Crystal record: KBiF4 (R-3m)

The starting structure is that of SrF2 (Fm-3m), with Sr replaced by equal parts of K and Bi in one ordered arrangement.

r2SCAN: meta-GGA DFT (VASP), gave the structure
G0W0@PBE: many-body GW (VASP), at the r2SCAN geometry
PBEsol: plane-wave DFT (GPAW), relaxed for itself
SevenNet-l3i5: machine-learned potential, relaxed for itself

Computing times, on virtual CPUs of a shared Intel Xeon server
Method | k-points | One run
r2SCAN (VASP) | 7×7×7 | not given
PBEsol (GPAW) | 7×7×7 | 2.8 min on 2 CPUs
SCAN (GPAW) | 7×7×7 | 6.6 min on 4 CPUs
HSE06@PBE (GPAW) | 4×4×4 | 5.6 min on 2 CPUs
G0W0@PBE (VASP) | 3×3×3 | not given
SevenNet-l3i5 | n/a | under 1 s on 1 CPU
One run is the wall time to compute the 6-atom cell from scratch, at fixed geometry with those k-points, plus any analysis of its bands, orbitals and charges, which differs between methods.

The G0W0@PBE k-mesh misses a band edge, which was reached by a step of 0.36 eV along the r2SCAN bands. Spin-orbit coupling is left out of the properties listed below, though the crystal holds Bi.

The crystal is trigonal (R-3m). Its primitive cell in extended XYZ format, in Å:
6
Lattice="2.0671 3.5804 0 -2.0671 3.5804 0 0 -2.3869 6.914" pbc="T T T"
F 0 0 2.958
F 0 2.387 1.221
F 0 2.387 5.693
F 0 4.774 3.956
K 0 0 0
Bi 0 2.387 3.457

K has 8 F at 2.68 to 2.96 Å; Bi has 8 F at 2.24 to 2.44 Å.

Property | Method and value
Band gap (eV) | r2SCAN gives 5.22, G0W0@PBE gives 7.27, PBEsol gives 4.61
Formation energy (eV/atom) | r2SCAN gives −2.778, PBEsol gives −2.575, SevenNet-l3i5 gives −2.652
Volume per atom (Å³) | r2SCAN gives 17.06, PBEsol gives 16.99, SevenNet-l3i5 gives 17.72
Bulk modulus (GPa) | SevenNet-l3i5 gives 42
Shear modulus (GPa) | SevenNet-l3i5 gives 21
Debye temperature from elasticity (K) | SevenNet-l3i5 gives 257

In r2SCAN the gap is nearly direct; the valence edge is mainly F p and Bi s; the conduction edge is mainly Bi p and F p.

At 0 K, r2SCAN finds no imaginary vibration at the zone centre.